Relaxed structures: LiAl

One point defect at a time was put into strained LiAl: Al-on-Li antisite; Al vacancy. The perfect cell has 32 atoms. Its lattice was held, and the atoms relaxed.

LiAl (I41/amd), under -0.75% of biaxial strain in the (001) plane, relaxed in PBEsol (ABINIT):
{"group": "I4_1/amd", "origin": 2, "cell": {"a": 4.436, "c": 6.387}, "sites": [["Al", "4b", 0, 0.25, 0.375], ["Li", "4a", 0, 0.25, 0.875]]}

LiAl (I41/amd), under -0.75% of biaxial strain in the (001) plane, relaxed in LDA (Quantum ESPRESSO):
{"group": "I4_1/amd", "origin": 2, "cell": {"a": 4.436, "c": 6.197}, "sites": [["Al", "4a", 0, 0.25, 0.875], ["Li", "4b", 0, 0.25, 0.375]]}

LiAl (I41/amd), under -0.75% of biaxial strain in the (001) plane, relaxed in AM05 (SIESTA):
{"group": "I4_1/amd", "origin": 2, "cell": {"a": 4.436, "c": 6.381}, "sites": [["Al", "4b", 0, 0.25, 0.375], ["Li", "4a", 0, 0.25, 0.875]]}

A neutral Al-on-Li antisite in LiAl (I41/amd), under -0.75% of biaxial strain in the (001) plane, 32-atom cell, relaxed in PBEsol (ABINIT):
{"group": "I-4m2", "cell": {"a": 8.872, "c": 12.773}, "sites": [["Al", "2b", 0, 0, 0.5], ["Al", "2c", 0, 0.5, 0.25], ["Al", "2d", 0, 0.5, 0.75], ["Al", "4e", 0, 0, 0.2506], ["Al", "8g", 0.249, 0.249, 0.5], ["Al", "8i", 0, 0.249, 0.8754], ["Al", "8i", 0, 0.2499, 0.3751], ["Li", "2a", 0, 0, 0], ["Li", "4f", 0, 0.5, 0.0007], ["Li", "8h", 0.2489, 0.2511, 0.25], ["Li", "8i", 0, 0.2492, 0.1242], ["Li", "8i", 0, 0.2524, 0.6265]]}

A neutral Al-on-Li antisite in LiAl (I41/amd), under -0.75% of biaxial strain in the (001) plane, 32-atom cell, relaxed in AM05 (SIESTA):
{"group": "I-4m2", "cell": {"a": 8.872, "c": 12.762}, "sites": [["Al", "2b", 0, 0, 0.5], ["Al", "2c", 0, 0.5, 0.25], ["Al", "2d", 0, 0.5, 0.75], ["Al", "4e", 0, 0, 0.2506], ["Al", "8g", 0.2489, 0.2489, 0.5], ["Al", "8i", 0, 0.2492, 0.8754], ["Al", "8i", 0, 0.2495, 0.3752], ["Li", "2a", 0, 0, 0], ["Li", "4f", 0, 0.5, 0.0009], ["Li", "8h", 0.2488, 0.2512, 0.25], ["Li", "8i", 0, 0.249, 0.1242], ["Li", "8i", 0, 0.2532, 0.6269]]}

A neutral Al vacancy in LiAl (I41/amd), under -0.75% of biaxial strain in the (001) plane, 32-atom cell, relaxed in PBEsol (ABINIT):
{"group": "I-4m2", "cell": {"a": 8.872, "c": 12.773}, "sites": [["Al", "2c", 0, 0.5, 0.25], ["Al", "4e", 0, 0, 0.2506], ["Al", "8g", 0.2492, 0.2492, 0.5], ["Al", "8i", 0, 0.2489, 0.3755], ["Al", "8i", 0, 0.2519, 0.8743], ["Li", "2a", 0, 0, 0], ["Li", "2b", 0, 0, 0.5], ["Li", "4f", 0, 0.5, 0.0056], ["Li", "8h", 0.2433, 0.2567, 0.25], ["Li", "8i", 0, 0.245, 0.1221], ["Li", "8i", 0, 0.285, 0.6433]]}

A neutral Al vacancy in LiAl (I41/amd), under -0.75% of biaxial strain in the (001) plane, 32-atom cell, relaxed in LDA (Quantum ESPRESSO):
{"group": "I-4m2", "cell": {"a": 8.872, "c": 12.395}, "sites": [["Al", "2d", 0, 0.5, 0.75], ["Al", "4e", 0, 0, 0.2507], ["Al", "8g", 0.2496, 0.2496, 0.5], ["Al", "8i", 0, 0.249, 0.6244], ["Al", "8i", 0, 0.2522, 0.1263], ["Li", "2a", 0, 0, 0], ["Li", "2b", 0, 0, 0.5], ["Li", "4f", 0, 0.5, 0.5068], ["Li", "8h", 0.2439, 0.2561, 0.75], ["Li", "8i", 0, 0.2445, 0.8774], ["Li", "8i", 0, 0.285, 0.3581]]}

A neutral Al vacancy in LiAl (I41/amd), under -0.75% of biaxial strain in the (001) plane, 32-atom cell, relaxed in AM05 (SIESTA):
{"group": "I-4m2", "cell": {"a": 8.872, "c": 12.762}, "sites": [["Al", "2c", 0, 0.5, 0.25], ["Al", "4e", 0, 0, 0.2506], ["Al", "8g", 0.249, 0.249, 0.5], ["Al", "8i", 0, 0.2487, 0.3755], ["Al", "8i", 0, 0.2516, 0.8745], ["Li", "2a", 0, 0, 0], ["Li", "2b", 0, 0, 0.5], ["Li", "4f", 0, 0.5, 0.0058], ["Li", "8h", 0.2434, 0.2566, 0.25], ["Li", "8i", 0, 0.2454, 0.1223], ["Li", "8i", 0, 0.2812, 0.6413]]}
